Relaxed structures: FeCo3Ni2

In FeCo3Ni2, every Fe atom was replaced by Ti, Mn, Cu or Ru. Each began in the structure of FeCo3Ni2, and the atoms and the lattice relaxed within its symmetry.

FeCo3Ni2 (Amm2), spin-polarized, relaxed in r2SCAN:
{"group": "Amm2", "cell": {"a": 4.023, "b": 2.442, "c": 13.272}, "sites": [["Co", "2a", 0, 0, 0.5512], ["Co", "2b", 0.5, 0, 0.1116], ["Co", "2b", 0.5, 0, 0.785], ["Fe", "2a", 0, 0, 0.218], ["Ni", "2a", 0, 0, 0.8892], ["Ni", "2b", 0.5, 0, 0.445]]}

TiCo3Ni2 (Amm2), spin-polarized, relaxed in r2SCAN (doubtful):
{"group": "Amm2", "cell": {"a": 4.022, "b": 2.564, "c": 13.282}, "sites": [["Co", "2a", 0, 0, 0.5507], ["Co", "2b", 0.5, 0, 0.1062], ["Co", "2b", 0.5, 0, 0.784], ["Ni", "2a", 0, 0, 0.8956], ["Ni", "2b", 0.5, 0, 0.4404], ["Ti", "2a", 0, 0, 0.2232]]}

MnCo3Ni2 (Amm2), spin-polarized, relaxed in r2SCAN (doubtful):
{"group": "Amm2", "cell": {"a": 4.057, "b": 2.476, "c": 13.384}, "sites": [["Co", "2a", 0, 0, 0.549], ["Co", "2b", 0.5, 0, 0.1101], ["Co", "2b", 0.5, 0, 0.7893], ["Mn", "2a", 0, 0, 0.2178], ["Ni", "2a", 0, 0, 0.8883], ["Ni", "2b", 0.5, 0, 0.4456]]}

CuCo3Ni2 (Amm2), spin-polarized, relaxed in r2SCAN:
{"group": "Amm2", "cell": {"a": 4.044, "b": 2.463, "c": 12.974}, "sites": [["Co", "2a", 0, 0, 0.552], ["Co", "2b", 0.5, 0, 0.1118], ["Co", "2b", 0.5, 0, 0.7798], ["Cu", "2a", 0, 0, 0.222], ["Ni", "2a", 0, 0, 0.8898], ["Ni", "2b", 0.5, 0, 0.4446]]}

RuCo3Ni2 (Amm2), spin-polarized, relaxed in r2SCAN (doubtful):
{"group": "Amm2", "cell": {"a": 4.067, "b": 2.505, "c": 13.254}, "sites": [["Co", "2a", 0, 0, 0.5512], ["Co", "2b", 0.5, 0, 0.1078], ["Co", "2b", 0.5, 0, 0.7824], ["Ni", "2a", 0, 0, 0.8936], ["Ni", "2b", 0.5, 0, 0.4429], ["Ru", "2a", 0, 0, 0.222]]}

TiCo3Ni2 (Amm2), held on the lattice of FeCo3Ni2, spin-polarized, relaxed in PBEsol:
{"group": "Amm2", "cell": {"a": 3.987, "b": 2.455, "c": 12.869}, "sites": [["Co", "2a", 0, 0, 0.5536], ["Co", "2b", 0.5, 0, 0.1082], ["Co", "2b", 0.5, 0, 0.7789], ["Ni", "2a", 0, 0, 0.8945], ["Ni", "2b", 0.5, 0, 0.4417], ["Ti", "2a", 0, 0, 0.2231]]}

TiCo3Ni2 (Amm2), held on the lattice of FeCo3Ni2, spin-polarized, relaxed in r2SCAN (doubtful):
{"group": "Amm2", "cell": {"a": 4.023, "b": 2.442, "c": 13.27}, "sites": [["Co", "2a", 0, 0, 0.5488], ["Co", "2b", 0.5, 0, 0.1081], ["Co", "2b", 0.5, 0, 0.7862], ["Ni", "2a", 0, 0, 0.8934], ["Ni", "2b", 0.5, 0, 0.4429], ["Ti", "2a", 0, 0, 0.2207]]}
